Computed properties of YPt2GaGe (P4/nmm)

The starting structure is a calculated one from the Open Quantum Materials Database.

Method
Structure relaxed by r2SCAN in our DFT code. Also run on that structure: the hybrid HSE06 (our DFT code). Relaxed separately: PBEsol (our DFT code) and the machine-learned potential SevenNet-l3i5.

Computing times, on virtual CPUs of a shared AMD EPYC server
Method | k-points | One run
r2SCAN (our DFT code) | 8×8×3 | 81 s on 1 CPU
r2SCAN (GPAW) | 8×8×3 | not given
PBEsol (our DFT code) | 8×8×3 | 56 s on 1 CPU
r2SCAN+SOC (our DFT code) | 8×8×3 | 92 s on 2 CPUs
HSE06 (our DFT code) | 8×8×3 | 2.4 min on 8 CPUs
HISS (our DFT code) | 8×8×3 | 1.8 min on 8 CPUs
SevenNet-l3i5 | n/a | under 1 s on 1 CPU
One run is the wall time to compute the 10-atom cell from scratch, at fixed geometry with those k-points, plus any analysis of its bands, orbitals and charges, which differs between methods.

HSE06 tends to make a metal's bands too wide and its moments too large, so a GGA is often nearer to measurement. The density of states is a broadened average over interpolated bands, and can be 20% or more from the value at the Fermi level itself.

Structure
The crystal is tetragonal (P4/nmm). Its primitive cell in extended XYZ format, in Å:
10
Lattice="4.2102 0 0 0 4.2102 0 0 0 10.3457" pbc="T T T"
Ga 0 0 5.173
Ga 2.105 2.105 5.173
Ge 2.105 0 8.966
Ge 0 2.105 1.38
Y 2.105 0 2.603
Y 0 2.105 7.743
Pt 0 0 0
Pt 2.105 2.105 0
Pt 2.105 0 6.572
Pt 0 2.105 3.773

Properties
Formation energy (eV/atom): r2SCAN gives −1.017, PBEsol gives −0.955, SevenNet-l3i5 gives −0.960
Volume per atom (Å³): r2SCAN gives 18.34, PBEsol gives 18.03, SevenNet-l3i5 gives 18.62
Bulk modulus (GPa): SevenNet-l3i5 gives 123
Density of states at E_F (states/eV per atom): r2SCAN gives 0.52, HSE06 gives 0.44, PBEsol gives 0.58
Highest phonon at Γ (cm⁻¹): PBEsol gives 271, SevenNet-l3i5 gives 245

It has no band gap in r2SCAN. It has none in HSE06 or HISS either.

Stability
At 0 K, PBEsol finds almost no stiffness against one strain.